Computed properties of TiTaCN (P4/mmm)

This crystal was modelled from TiHfCN (P4/mmm; itself made from HfTiN2 by substitution) by replacing Hf by Ta.

How was it computed?
PBE: plane-wave DFT (VASP), gave the structure
MACE-MPA-0: machine-learned potential, relaxed for itself

Computing times, on virtual CPUs of a shared server
Method | k-points | One run
PBE (VASP) | 12×12×8 | 37 s on 1 CPU
LAK (VASP) | 12×12×8 | 1.9 min on 2 CPUs
MACE-MPA-0 | n/a | under 1 s on 1 CPU
One run is the wall time to compute the 4-atom cell from scratch, at fixed geometry with those k-points, plus any analysis of its bands, orbitals and charges, which differs between methods.

The formation energy's elemental references include diamond-cubic C. The plasma energy is the unscreened one, from the bands' slopes on the Fermi surface, which was sampled on a fine grid of its own, and not on the k-mesh. It is not the plasmon's energy, which is shifted by transitions between bands. Among metals that have been measured, Drude fits to optical data mostly come within 10% of such values for simple and noble metals. They are up to about 40% lower for transition metals and their compounds, and lower still for strongly correlated ones. The mean over directions is a root mean square. Spin-orbit coupling can matter with Ta: in tests on metals with 5d elements, it lowered the plasma energy by 5% typically and 17% at most. The product ρλ of resistivity and mean free path follows from the Fermi surface alone, which was sampled on a fine grid of its own, and not on the k-mesh. It assumes one mean free path λ for all electrons, and gives neither ρ nor λ by itself. The smaller it is, the less resistivity a thin film's or wire's surfaces add. As a guide to real films it is rough: among metals that have been measured, fits to resistivity against thickness match it for some, and are larger for most, at times tenfold. The mean over directions is a harmonic one. Spin-orbit coupling can matter with Ta: in tests on W and Pt, it raised ρλ by 10 to 25%.

Where are the atoms?
The crystal is tetragonal (P4/mmm). Its primitive cell in POSCAR format:
TiTaCN
1.0
3.0918 0 0
0 3.0918 0
0 0 4.379
C N Ti Ta
1 1 1 1
Direct
0 0 0.5
0.5 0.5 0
0.5 0.5 0.5
0 0 0

What does the calculation predict?
Formation energy (eV/atom): PBE gives −1.073, MACE-MPA-0 gives −1.094
Volume per atom (Å³): PBE gives 10.47, MACE-MPA-0 gives 10.34
Drude plasma energy (mean over directions), in eV: PBE gives 7.46
Resistivity times mean free path, ρλ (mean over directions), in 10⁻¹⁶ Ω m²: PBE gives 7.18

It has no band gap in PBE, and the states at the Fermi level are mainly Ti d and Ta d.

What is known of its stability?
At 0 K, PBE finds no imaginary vibration at the zone centre.